Relaxed structures: BaPt4B4

Films of BaPt4B4 with (001) faces were cut to different thicknesses. Each has the bulk's composition, and bare surfaces. Indices refer to the conventional cell of the ordered crystal (I4/m). The in-plane lattice was held at the bulk's, and all atoms relaxed.

BaPt4B4 (I4/m), relaxed in PBEsol:
{"group": "I4/m", "cell": {"a": 8.428, "c": 3.522}, "sites": [["B", "8h", 0.1765, 0.2749, 0.5], ["Ba", "2a", 0, 0, 0], ["Pt", "8h", 0.0827, 0.6651, 0.5]]}

The (001) surface of BaPt4B4 (I4/m), 3.5 Å film, relaxed in r2SCAN:
18
Lattice="8.4944 0 0 0 8.4944 0 0 0 14.761" pbc="T T F"
Ba 4.247 4.247 6.004
Pt 2.635 0.446 6.798
B 6.513 1.437 6.762
B 1.437 1.981 6.762
Pt 8.049 2.635 6.798
Pt 0.446 5.86 6.798
B 7.057 6.513 6.762
B 1.981 7.057 6.762
Pt 5.86 8.049 6.798
Pt 4.693 1.612 7.963
B 2.81 2.266 7.999
B 6.229 2.81 7.999
Pt 1.612 3.801 7.963
Pt 6.882 4.693 7.963
B 2.266 5.684 7.999
B 5.684 6.229 7.999
Pt 3.801 6.882 7.963
Ba 0 0 8.757

The (001) surface of BaPt4B4 (I4/m), 3.5 Å film, relaxed in PBEsol:
18
Lattice="8.4277 0 0 0 8.4277 0 0 0 14.761" pbc="T T F"
Ba 4.214 4.214 6.079
B 6.443 1.432 6.738
B 1.432 1.984 6.738
B 6.996 6.443 6.738
B 1.984 6.996 6.738
Pt 2.631 0.451 6.776
Pt 7.976 2.631 6.776
Pt 0.451 5.796 6.776
Pt 5.796 7.976 6.776
Pt 4.665 1.582 7.985
B 2.782 2.229 8.022
B 6.198 2.782 8.022
Pt 1.582 3.762 7.985
Pt 6.845 4.665 7.985
B 2.229 5.646 8.022
B 5.646 6.198 8.022
Pt 3.762 6.845 7.985
Ba 0 0 8.682

The (001) surface of BaPt4B4 (I4/m), 5.3 Å film, relaxed in r2SCAN:
27
Lattice="8.4944 0 0 0 8.4944 0 0 0 16.522" pbc="T T F"
Ba 4.247 4.247 6.189
Pt 2.742 0.608 6.596
Pt 7.887 2.742 6.596
Pt 0.608 5.753 6.596
Pt 5.753 7.887 6.596
B 6.321 1.438 6.662
B 1.438 2.173 6.662
B 7.056 6.321 6.662
B 2.173 7.056 6.662
Ba 0 0 8.261
Pt 4.874 1.497 8.261
B 2.71 1.918 8.261
B 6.576 2.71 8.261
Pt 1.497 3.62 8.261
Pt 6.997 4.874 8.261
B 1.918 5.785 8.261
B 5.785 6.576 8.261
Pt 3.62 6.997 8.261
Pt 2.742 0.608 9.926
B 6.321 1.438 9.86
B 1.438 2.173 9.86
Pt 7.887 2.742 9.926
Pt 0.608 5.753 9.926
B 7.056 6.321 9.86
B 2.173 7.056 9.86
Pt 5.753 7.887 9.926
Ba 4.247 4.247 10.333

The (001) surface of BaPt4B4 (I4/m), 5.3 Å film, relaxed in PBEsol:
27
Lattice="8.4277 0 0 0 8.4277 0 0 0 16.522" pbc="T T F"
Ba 4.214 4.214 6.239
Pt 2.751 0.583 6.595
Pt 7.844 2.751 6.595
Pt 0.583 5.676 6.595
Pt 5.676 7.844 6.595
B 6.29 1.433 6.674
B 1.433 2.137 6.674
B 6.995 6.29 6.674
B 2.137 6.995 6.674
Ba 0 0 8.261
Pt 4.835 1.494 8.261
B 2.684 1.882 8.261
B 6.546 2.684 8.261
Pt 1.494 3.592 8.261
Pt 6.934 4.835 8.261
B 1.882 5.744 8.261
B 5.744 6.546 8.261
Pt 3.592 6.934 8.261
B 6.29 1.433 9.848
B 1.433 2.137 9.848
B 6.995 6.29 9.848
B 2.137 6.995 9.848
Pt 2.751 0.583 9.927
Pt 7.844 2.751 9.927
Pt 0.583 5.676 9.927
Pt 5.676 7.844 9.927
Ba 4.214 4.214 10.283

The (001) surface of BaPt4B4 (I4/m), 7.0 Å film, relaxed in r2SCAN (doubtful: the cells may differ in a second way, such as a distortion that only some of them made, so their differences needn't come from the stated change):
36
Lattice="8.4944 0 0 0 8.4944 0 0 0 18.283" pbc="T T F"
Ba 4.247 4.247 6.174
B 6.17 0.732 6.358
B 0.732 2.324 6.358
B 7.762 6.17 6.358
B 2.324 7.762 6.358
Pt 2.414 1.25 6.582
Pt 7.245 2.414 6.582
Pt 1.25 6.081 6.582
Pt 6.081 7.245 6.582
Pt 4.954 1.384 8.084
Pt 1.384 3.54 8.084
Pt 7.111 4.954 8.084
Pt 3.54 7.111 8.084
Ba 0 0 8.258
B 2.857 1.963 8.477
B 6.531 2.857 8.477
B 1.963 5.638 8.477
B 5.638 6.531 8.477
B 6.21 1.391 9.806
B 1.391 2.284 9.806
B 7.104 6.21 9.806
B 2.284 7.104 9.806
Ba 4.247 4.247 10.025
Pt 2.863 0.707 10.199
Pt 7.787 2.863 10.199
Pt 0.707 5.631 10.199
Pt 5.631 7.787 10.199
Pt 5.497 1.834 11.701
Pt 1.834 2.998 11.701
Pt 6.661 5.497 11.701
Pt 2.998 6.661 11.701
B 3.515 1.923 11.925
B 6.571 3.515 11.925
B 1.923 4.979 11.925
B 4.979 6.571 11.925
Ba 0 0 12.109

The (001) surface of BaPt4B4 (I4/m), 7.0 Å film, relaxed in PBEsol (doubtful: this method may have relaxed the cell to another structure than the given one):
36
Lattice="8.4277 0 0 0 8.4277 0 0 0 18.283" pbc="T T F"
Ba 4.214 4.214 6.273
Pt 2.697 0.721 6.621
B 6.273 1.288 6.595
B 1.288 2.155 6.595
Pt 7.707 2.697 6.621
Pt 0.721 5.731 6.621
B 7.14 6.273 6.595
B 2.155 7.14 6.595
Pt 5.731 7.707 6.621
Pt 4.853 1.417 8.181
Pt 1.417 3.575 8.181
Pt 7.011 4.853 8.181
Pt 3.575 7.011 8.181
Ba 0 0 8.288
B 2.696 1.917 8.389
B 6.511 2.696 8.389
B 1.917 5.732 8.389
B 5.732 6.511 8.389
B 6.131 1.518 9.894
B 1.518 2.297 9.894
B 6.91 6.131 9.894
B 2.297 6.91 9.894
Ba 4.214 4.214 9.995
Pt 2.797 0.639 10.102
Pt 7.789 2.797 10.102
Pt 0.639 5.631 10.102
Pt 5.631 7.789 10.102
Pt 4.935 1.517 11.662
B 2.926 2.059 11.688
B 6.369 2.926 11.688
Pt 1.517 3.493 11.662
Pt 6.91 4.935 11.662
B 2.059 5.502 11.688
B 5.502 6.369 11.688
Pt 3.493 6.91 11.662
Ba 0 0 12.01
